Relaxed structures: PbGeSi

Biaxial strain was applied to PbGeSi in the (0001) plane. Positive strain is tensile. Indices refer to the conventional cell of the ordered crystal (P-3m1). The atoms and the rest of the lattice relaxed, so that the only stress is the imposed one.

PbGeSi (P-3m1), unstable to distortion according to a learned potential, relaxed in r2SCAN (our DFT code):
{"group": "P-3m1", "cell": {"a": 3.791, "c": 12.868}, "sites": [["Ge", "2d", "1/3", "2/3", 0.8406], ["Pb", "2d", "1/3", "2/3", 0.6222], ["Si", "2c", 0, 0, 0.0914]]}

PbGeSi (P-3m1), unstable to distortion according to a learned potential, relaxed in PBEsol (VASP):
{"group": "P-3m1", "cell": {"a": 3.788, "c": 12.496}, "sites": [["Ge", "2d", "1/3", "2/3", 0.836], ["Pb", "2d", "1/3", "2/3", 0.6105], ["Si", "2c", 0, 0, 0.094]]}

PbGeSi (P-3m1), unstable to distortion according to a learned potential, relaxed in HSE06 (our DFT code):
{"group": "P-3m1", "cell": {"a": 3.729, "c": 13.429}, "sites": [["Ge", "2d", "1/3", "2/3", 0.8397], ["Pb", "2d", "1/3", "2/3", 0.6321], ["Si", "2c", 0, 0, 0.0869]]}

PbGeSi (P-3m1), -2.4% biaxial strain in the (0001) plane, relaxed in r2SCAN (our DFT code):
{"group": "P-3m1", "cell": {"a": 3.7, "c": 13.415}, "sites": [["Ge", "2d", "1/3", "2/3", 0.8372], ["Pb", "2d", "1/3", "2/3", 0.6284], ["Si", "2c", 0, 0, 0.0869]]}

PbGeSi (P-3m1), -2.4% biaxial strain in the (0001) plane, relaxed in PBEsol (VASP):
{"group": "P-3m1", "cell": {"a": 3.697, "c": 13.167}, "sites": [["Ge", "2d", "1/3", "2/3", 0.8323], ["Pb", "2d", "1/3", "2/3", 0.619], ["Si", "2c", 0, 0, 0.0886]]}

PbGeSi (P-3m1), -2.4% biaxial strain in the (0001) plane, relaxed in HSE06 (our DFT code):
{"group": "P-3m1", "cell": {"a": 3.641, "c": 13.64}, "sites": [["Ge", "2d", "1/3", "2/3", 0.8367], ["Pb", "2d", "1/3", "2/3", 0.6323], ["Si", "2c", 0, 0, 0.0855]]}

PbGeSi (P-3m1), -1.2% biaxial strain in the (0001) plane, relaxed in r2SCAN (our DFT code):
{"group": "P-3m1", "cell": {"a": 3.745, "c": 13.302}, "sites": [["Ge", "2d", "1/3", "2/3", 0.8388], ["Pb", "2d", "1/3", "2/3", 0.6283], ["Si", "2c", 0, 0, 0.0877]]}

PbGeSi (P-3m1), -1.2% biaxial strain in the (0001) plane, relaxed in PBEsol (VASP):
{"group": "P-3m1", "cell": {"a": 3.743, "c": 12.764}, "sites": [["Ge", "2d", "1/3", "2/3", 0.8341], ["Pb", "2d", "1/3", "2/3", 0.6134], ["Si", "2c", 0, 0, 0.0916]]}

PbGeSi (P-3m1), -1.2% biaxial strain in the (0001) plane, relaxed in HSE06 (our DFT code):
{"group": "P-3m1", "cell": {"a": 3.686, "c": 13.553}, "sites": [["Ge", "2d", "1/3", "2/3", 0.8382], ["Pb", "2d", "1/3", "2/3", 0.6324], ["Si", "2c", 0, 0, 0.0861]]}

PbGeSi (P-3m1), +1.2% biaxial strain in the (0001) plane, relaxed in r2SCAN (our DFT code):
{"group": "P-3m1", "cell": {"a": 3.836, "c": 12.549}, "sites": [["Ge", "2d", "1/3", "2/3", 0.8404], ["Pb", "2d", "1/3", "2/3", 0.6151], ["Si", "2c", 0, 0, 0.0943]]}

PbGeSi (P-3m1), +1.2% biaxial strain in the (0001) plane, relaxed in PBEsol (VASP):
{"group": "P-3m1", "cell": {"a": 3.834, "c": 12.327}, "sites": [["Ge", "2d", "1/3", "2/3", 0.8373], ["Pb", "2d", "1/3", "2/3", 0.6083], ["Si", "2c", 0, 0, 0.0958]]}

PbGeSi (P-3m1), +1.2% biaxial strain in the (0001) plane, relaxed in HSE06 (our DFT code):
{"group": "P-3m1", "cell": {"a": 3.775, "c": 13.202}, "sites": [["Ge", "2d", "1/3", "2/3", 0.8408], ["Pb", "2d", "1/3", "2/3", 0.6295], ["Si", "2c", 0, 0, 0.0888]]}

PbGeSi (P-3m1), +2.4% biaxial strain in the (0001) plane, relaxed in r2SCAN (our DFT code):
{"group": "P-3m1", "cell": {"a": 3.881, "c": 12.418}, "sites": [["Ge", "2d", "1/3", "2/3", 0.841], ["Pb", "2d", "1/3", "2/3", 0.6128], ["Si", "2c", 0, 0, 0.0956]]}

PbGeSi (P-3m1), +2.4% biaxial strain in the (0001) plane, relaxed in PBEsol (VASP):
{"group": "P-3m1", "cell": {"a": 3.879, "c": 12.178}, "sites": [["Ge", "2d", "1/3", "2/3", 0.8379], ["Pb", "2d", "1/3", "2/3", 0.6055], ["Si", "2c", 0, 0, 0.0972]]}

PbGeSi (P-3m1), +2.4% biaxial strain in the (0001) plane, relaxed in HSE06 (our DFT code):
{"group": "P-3m1", "cell": {"a": 3.82, "c": 12.445}, "sites": [["Ge", "2d", "1/3", "2/3", 0.8392], ["Pb", "2d", "1/3", "2/3", 0.6117], ["Si", "2c", 0, 0, 0.0951]]}

PbGeSi (P-3m1), +2.4% biaxial strain in the (0001) plane, other dimensions held, relaxed in r2SCAN (our DFT code):
{"group": "P-3m1", "cell": {"a": 3.881, "c": 12.872}, "sites": [["Ge", "2d", "1/3", "2/3", 0.8436], ["Pb", "2d", "1/3", "2/3", 0.6235], ["Si", "2c", 0, 0, 0.0923]]}

PbGeSi (P-3m1), +2.4% biaxial strain in the (0001) plane, other dimensions held, relaxed in PBEsol (VASP):
{"group": "P-3m1", "cell": {"a": 3.879, "c": 12.495}, "sites": [["Ge", "2d", "1/3", "2/3", 0.8392], ["Pb", "2d", "1/3", "2/3", 0.6103], ["Si", "2c", 0, 0, 0.0953]]}

PbGeSi (P-3m1), +2.4% biaxial strain in the (0001) plane, other dimensions held, relaxed in HSE06 (our DFT code):
{"group": "P-3m1", "cell": {"a": 3.82, "c": 13.439}, "sites": [["Ge", "2d", "1/3", "2/3", 0.8446], ["Pb", "2d", "1/3", "2/3", 0.6365], ["Si", "2c", 0, 0, 0.0875]]}
